Tetragonal ScTaFeCo from first principles

This crystal was derived from ScTaMnCo (P4mm; itself made from TiFe by substitution) by replacing Mn by Fe.

Method
The geometry is from PBE (our DFT code, 420 eV cutoff) under symmetry constraints. Single-point runs followed with r2SCAN (our DFT code) and PBEsol (VASP). Values from the machine-learned potential PET-OMat-S follow a separate relaxation.

Computing times, on virtual CPUs of a shared Intel Xeon (Granite Rapids) server
Method | k-points | One run
PBE (our DFT code) | 11×11×6 | 2.4 min on 1 CPU
PBEsol (VASP) | 11×11×6 | not given
r2SCAN (our DFT code) | 11×11×6 | 2.5 min on 1 CPU
PET-OMat-S | n/a | under 1 s on 1 CPU
One run is the wall time to compute the 4-atom cell from scratch, at fixed geometry with those k-points, plus any analysis of its bands, orbitals and charges, which differs between methods.

The density of states is a broadened average over interpolated bands, and can be 20% or more from the value at the Fermi level itself. The Fermi velocity is from interpolated bands, which at times puts it 10 to 20% too low. The spins were started parallel, and another order may lie lower.

Structure
The crystal is tetragonal (P4mm). Its primitive cell in POSCAR format:
ScTaFeCo
1.0
3.0728 0 0
0 3.0728 0
0 0 6.3147
Sc Fe Co Ta
1 1 1 1
Direct
0 0 0.5006
0.5 0.5 0.7734
0.5 0.5 0.2307
0 0 0.9953

Properties
Property | Method and value
Formation energy (eV/atom) | PBE gives −0.252, PET-OMat-S gives −0.253
Spin moment per atom (μB) | PBE gives 0.25, r2SCAN gives 0.28, PBEsol gives 0.25
Volume per atom (Å³) | PBE gives 14.91, PET-OMat-S gives 14.89
Bulk modulus (GPa) | PET-OMat-S gives 143
Density of states at E_F (states/eV per atom) | PBE gives 0.60, r2SCAN gives 0.46, PBEsol gives 0.67
Mean Fermi velocity (10⁵ m/s) | PBE gives 2.9, r2SCAN gives 3.9, PBEsol gives 2.8

It has no band gap in PBE.

Stability
At 0 K, PET-OMat-S finds no imaginary vibration in a supercell of 16 atoms.